Trigonal V3GaO6 from first principles

The starting structure is that of V2O3 (R-3c), with 1/4 of the V replaced by Ga in one ordered arrangement.

The geometry is from PBE (VASP, 520 eV cutoff) under symmetry constraints.

Computing times, on virtual CPUs of a shared server
Method | k-points | One run
PBE (VASP) | 6×6×6 | 5.2 min on 16 CPUs
One run is the wall time to compute the 10-atom cell from scratch, at fixed geometry with those k-points, plus any analysis of its bands, orbitals and charges, which differs between methods.

PBE often misses the gap of magnetic compounds like this one. Bulk V3GaO6 was computed with parallel spins. At its relaxed geometry under PBE, one antiparallel start ends about 140 meV per magnetic atom higher, and no other order was tried.

data_V3GaO6
_symmetry_space_group_name_H-M 'R3'
_symmetry_Int_Tables_number 146
_cell_length_a 5.951
_cell_length_b 5.951
_cell_length_c 20.54
_cell_angle_alpha 90
_cell_angle_beta 90
_cell_angle_gamma 120
loop_
_atom_site_label
_atom_site_fract_x
_atom_site_fract_y
_atom_site_fract_z
O1 0.5142 0.0056 0.2584
O2 0.1264 0.3329 0.0805
V1 0 0 0.4281
V2 0 0 0.0647
V3 0 0 0.9378
Ga1 0 0 0.5526

V has 3 O at 1.71 to 1.76 Å; Ga has 3 O at 1.92 Å.

Formation energy (eV/atom): PBE gives −1.944
Spin moment per atom (μB): PBE gives 0.20
Volume per atom (Å³): PBE gives 21.00

It has no band gap in PBE.

The machine-learned potential MACE-MPA-0 relaxes the crystal into a higher symmetry, or very nearly so.